Relaxed structures: Ta2Sn

In Ta2Sn, one Ta atom in 18 was replaced by Ti or Pb. All runs used one cell of 27 atoms, in which the atoms and the lattice relaxed.

Ti substituting for Ta in Ta2Sn (I4/mmm), 1 in 18, relaxed in r2SCAN:
{"group": "I4mm", "cell": {"a": 10.628, "c": 9.044}, "sites": [["Sn", "2a", 0, 0, 0.3284], ["Sn", "8c", 0.1651, 0.1651, 0.8346], ["Sn", "8d", 0, 0.3331, 0.3334], ["Ta", "2a", 0, 0, 0.6567], ["Ta", "8c", 0.1665, 0.1665, 0.5053], ["Ta", "8c", 0.168, 0.168, 0.1618], ["Ta", "8d", 0, 0.3329, 0.6618], ["Ta", "8d", 0, 0.3334, 0.0057], ["Ti", "2a", 0, 0, 0.0047]]}

Ti substituting for Ta in Ta2Sn (I4/mmm), 1 in 18, relaxed in PBEsol:
{"group": "I4mm", "cell": {"a": 10.543, "c": 9.03}, "sites": [["Sn", "2a", 0, 0, 0.3286], ["Sn", "8c", 0.1651, 0.1651, 0.8346], ["Sn", "8d", 0, 0.3333, 0.3334], ["Ta", "2a", 0, 0, 0.6561], ["Ta", "8c", 0.1665, 0.1665, 0.5063], ["Ta", "8c", 0.1678, 0.1678, 0.1607], ["Ta", "8d", 0, 0.3329, 0.6604], ["Ta", "8d", 0, 0.3334, 0.007], ["Ti", "2a", 0, 0, 0.0058]]}

Pb substituting for Ta in Ta2Sn (I4/mmm), 1 in 18, relaxed in r2SCAN:
{"group": "I4mm", "cell": {"a": 10.685, "c": 9.126}, "sites": [["Pb", "2a", 0, 0, 0.9901], ["Sn", "2a", 0, 0, 0.3378], ["Sn", "8c", 0.1756, 0.1756, 0.83], ["Sn", "8d", 0, 0.3333, 0.3338], ["Ta", "2a", 0, 0, 0.6576], ["Ta", "8c", 0.1659, 0.1659, 0.5108], ["Ta", "8c", 0.1667, 0.1667, 0.1597], ["Ta", "8d", 0, 0.3313, 0.6621], ["Ta", "8d", 0, 0.3326, 0.0073]]}

Pb substituting for Ta in Ta2Sn (I4/mmm), 1 in 18, relaxed in PBEsol:
{"group": "I4mm", "cell": {"a": 10.601, "c": 9.11}, "sites": [["Pb", "2a", 0, 0, 0.9901], ["Sn", "2a", 0, 0, 0.3377], ["Sn", "8c", 0.1753, 0.1753, 0.83], ["Sn", "8d", 0, 0.3333, 0.3339], ["Ta", "2a", 0, 0, 0.6575], ["Ta", "8c", 0.166, 0.166, 0.5112], ["Ta", "8c", 0.1667, 0.1667, 0.1594], ["Ta", "8d", 0, 0.3315, 0.661], ["Ta", "8d", 0, 0.3329, 0.0082]]}
